Relaxed structures: Ba2AgO2F

In Ba2AgO2F, every Ag atom was replaced by Cu or Au. Each began in the structure of Ba2AgO2F, and the atoms and the lattice relaxed within its symmetry.

Ba2AgO2F (R-3m), relaxed in PBEsol+D3 (SIESTA):
{"group": "R-3m", "cell": {"a": 4.109, "c": 26.915}, "sites": [["Ag", "3a", 0, 0, 0], ["Ba", "6c", 0, 0, 0.2291], ["F", "3b", 0, 0, 0.5], ["O", "6c", 0, 0, 0.0752]]}

Ba2AuO2F (R-3m), relaxed in r2SCAN (VASP) (doubtful: two programs disagree under PBEsol):
{"group": "R-3m", "cell": {"a": 4.291, "c": 25.096}, "sites": [["Au", "3a", 0, 0, 0], ["Ba", "6c", 0, 0, 0.2297], ["F", "3b", 0, 0, 0.5], ["O", "6c", 0, 0, 0.0799]]}

Ba2AuO2F (R-3m), relaxed in PBEsol+D3 (SIESTA):
{"group": "R-3m", "cell": {"a": 4.197, "c": 25.58}, "sites": [["Au", "3a", 0, 0, 0], ["Ba", "6c", 0, 0, 0.2295], ["F", "3b", 0, 0, 0.5], ["O", "6c", 0, 0, 0.0784]]}

Ba2AuO2F (R-3m), held on the lattice of Ba2AgO2F, relaxed in r2SCAN (VASP):
{"group": "R-3m", "cell": {"a": 4.185, "c": 26.721}, "sites": [["Au", "3a", 0, 0, 0], ["Ba", "6c", 0, 0, 0.2316], ["F", "3b", 0, 0, 0.5], ["O", "6c", 0, 0, 0.0752]]}

Ba2AuO2F (R-3m), held on the lattice of Ba2AgO2F, relaxed in PBEsol (VASP):
{"group": "R-3m", "cell": {"a": 4.137, "c": 26.682}, "sites": [["Au", "3a", 0, 0, 0], ["Ba", "6c", 0, 0, 0.2319], ["F", "3b", 0, 0, 0.5], ["O", "6c", 0, 0, 0.0747]]}
